Relaxed structures: Al2CTe

Films of Al2CTe with (11-20) faces were cut to different thicknesses. Each has the bulk's composition, and bare surfaces. Indices refer to the conventional cell of the ordered crystal (R3m). The in-plane lattice was held at the bulk's, and all atoms relaxed.

Al2CTe (R3m), relaxed in PBEsol (GPAW):
{"group": "R3m", "cell": {"a": 3.627, "c": 19.979}, "sites": [["Al", "3a", 0, 0, 0.5262], ["Al", "3a", 0, 0, 0.9703], ["C", "3a", 0, 0, 0.8734], ["Te", "3a", 0, 0, 0.3801]]}

The (11-20) surface of Al2CTe (R3m), 5.4 Å film, relaxed in PBEsol (GPAW):
12
Lattice="6.9791 -0.0165 0 -1.8703 5.9965 0 0 0 16.6114" pbc="T T F"
Te -0.721 5.339 6.045
Al 5.412 2.893 6.539
C 3.711 2.132 6.618
Al 3.784 0.259 6.943
Te 0.353 2.277 8.306
Al 3.092 3.022 8.306
C 2.851 5.109 8.306
Al 4.752 5.713 8.306
Al 3.784 0.259 9.668
C 3.711 2.132 9.993
Al 5.412 2.893 10.073
Te -0.721 5.339 10.566

The (11-20) surface of Al2CTe (R3m), 7.2 Å film, relaxed in PBEsol (GPAW):
16
Lattice="6.9791 -0.0165 0 -1.8703 5.9965 0 0 0 18.4171" pbc="T T F"
Te -0.742 5.356 5.924
Al 5.394 2.944 6.542
C 3.736 2.127 6.747
Al 3.68 0.262 7.121
Al 4.667 5.739 8.098
Te 0.311 2.277 8.255
Al 3.126 3.084 8.339
C 2.818 5.121 8.335
Al 4.061 0.086 10.079
C 3.753 2.122 10.082
Te -0.625 5.275 10.162
Al 5.602 2.741 10.319
Al 2.744 3.261 11.296
C 2.801 5.125 11.67
Al 4.459 5.942 11.875
Te 0.193 2.358 12.493

The (11-20) surface of Al2CTe (R3m), 9.0 Å film, relaxed in PBEsol (GPAW):
20
Lattice="6.9791 -0.0165 0 -1.8703 5.9965 0 0 0 20.2228" pbc="T T F"
Te -0.764 5.355 5.886
Al 5.331 2.957 6.489
C 3.69 2.145 6.787
Al 3.657 0.29 7.189
Te 0.319 2.291 8.108
Al 4.663 5.761 8.057
Al 3.098 3.082 8.417
C 2.827 5.139 8.393
Al 4.145 0.107 10.111
C 3.719 2.141 10.111
Al 5.586 2.719 10.111
Te -0.683 5.267 10.111
Al 3.098 3.082 11.806
C 2.827 5.139 11.83
Te 0.319 2.291 12.114
Al 4.663 5.761 12.166
Al 3.657 0.29 13.034
C 3.69 2.145 13.436
Al 5.331 2.957 13.734
Te -0.764 5.355 14.337

The (11-20) surface of Al2CTe (R3m), 10.8 Å film, relaxed in PBEsol (GPAW):
24
Lattice="6.9791 -0.0165 0 -1.8703 5.9965 0 0 0 22.0285" pbc="T T F"
Te -0.818 5.348 5.831
Al 5.283 2.969 6.484
C 3.662 2.147 6.858
Al 3.619 0.285 7.226
Te 0.323 2.288 8.034
Al 4.62 5.772 8.01
C 2.801 5.151 8.427
Al 3.084 3.105 8.481
Al 5.613 2.743 10.028
Te -0.648 5.284 9.989
Al 4.123 0.112 10.182
C 3.759 2.163 10.172
Al 3.187 3.11 11.847
C 2.823 5.162 11.857
Te 0.287 2.286 12.039
Al 4.678 5.741 12.001
Al 4.019 0.107 13.548
C 3.736 2.153 13.601
Al 5.555 2.773 14.018
Te -0.612 5.286 13.995
Al 2.683 3.283 14.803
C 2.727 5.145 15.171
Al 4.348 5.967 15.544
Te 0.117 2.35 16.197
